Relaxed structures: Ge3Si5

In Ge3Si5, one Si atom in 20 (site 2 of 5) was replaced by P, Ga or Sb. All runs used one cell of 32 atoms, in which the atoms and the lattice relaxed.

P substituting for Si (site 2 of 5) in Ge3Si5 (R3m), 1 in 20, relaxed in PBEsol (VASP):
{"group": "R3m", "cell": {"a": 7.803, "c": 37.921}, "sites": [["Ge", "3a", 0, 0, 0.0621], ["Ge", "3a", 0, 0, 0.5638], ["Ge", "3a", 0, 0, 0.874], ["Ge", "9b", 0.1674, 0.3348, 0.2076], ["Ge", "9b", 0.1675, 0.335, 0.8965], ["Ge", "9b", 0.1678, 0.3356, 0.3954], ["P", "3a", 0, 0, 0.8107], ["Si", "3a", 0, 0, 0.1251], ["Si", "3a", 0, 0, 0.3128], ["Si", "3a", 0, 0, 0.3753], ["Si", "3a", 0, 0, 0.6267], ["Si", "9b", 0.0008, 0.5004, 0.6264], ["Si", "9b", 0.0013, 0.5006, 0.1253], ["Si", "9b", 0.0019, 0.5009, 0.8115], ["Si", "9b", 0.1667, 0.3335, 0.646], ["Si", "9b", 0.1672, 0.3344, 0.7078]]}

Ga substituting for Si (site 2 of 5) in Ge3Si5 (R3m), 1 in 20, relaxed in PBEsol (VASP):
{"group": "R3m", "cell": {"a": 7.802, "c": 38.347}, "sites": [["Ga", "3a", 0, 0, 0.1892], ["Ge", "3a", 0, 0, 0.1265], ["Ge", "3a", 0, 0, 0.4362], ["Ge", "3a", 0, 0, 0.9376], ["Ge", "9b", 0.1671, 0.3343, 0.4596], ["Ge", "9b", 0.1676, 0.3351, 0.7691], ["Ge", "9b", 0.168, 0.336, 0.2709], ["Si", "3a", 0, 0, 0.3736], ["Si", "3a", 0, 0, 0.6264], ["Si", "3a", 0, 0, 0.6872], ["Si", "3a", 0, 0, 0.8748], ["Si", "9b", 0.0007, 0.5003, 0.3734], ["Si", "9b", 0.0023, 0.5012, 0.1889], ["Si", "9b", 0.1667, 0.3334, 0.0202], ["Si", "9b", 0.167, 0.334, 0.9588], ["Si", "9b", 0.1676, 0.3351, 0.2085]]}

Sb substituting for Si (site 2 of 5) in Ge3Si5 (R3m), 1 in 20, relaxed in PBEsol (VASP):
{"group": "R3m", "cell": {"a": 7.858, "c": 38.24}, "sites": [["Ge", "3a", 0, 0, 0.0619], ["Ge", "3a", 0, 0, 0.5642], ["Ge", "3a", 0, 0, 0.8798], ["Ge", "9b", 0.0014, 0.5007, 0.0607], ["Ge", "9b", 0.1678, 0.3356, 0.2078], ["Ge", "9b", 0.1698, 0.3396, 0.8978], ["Sb", "3a", 0, 0, 0.8112], ["Si", "3a", 0, 0, 0.1248], ["Si", "3a", 0, 0, 0.3126], ["Si", "3a", 0, 0, 0.3735], ["Si", "3a", 0, 0, 0.6269], ["Si", "9b", 0.0022, 0.5011, 0.8117], ["Si", "9b", 0.0262, 0.5131, 0.1231], ["Si", "9b", 0.1667, 0.3334, 0.646], ["Si", "9b", 0.1672, 0.3344, 0.9604], ["Si", "9b", 0.1674, 0.3348, 0.7076]]}
